Relaxed structures: In2GaAs3

In In2GaAs3, every As atom was replaced by P or Sb. Each began in the structure of In2GaAs3, and the atoms and the lattice relaxed within its symmetry.

In2GaP3 (I-4m2), held on the lattice of In2GaAs3, relaxed in PBE (VASP):
{"group": "I-4m2", "cell": {"a": 4.271, "c": 18.169}, "sites": [["Ga", "2a", 0, 0, 0], ["In", "4e", 0, 0, 0.3371], ["P", "2c", 0, 0.5, 0.25], ["P", "4f", 0, 0.5, 0.5754]]}
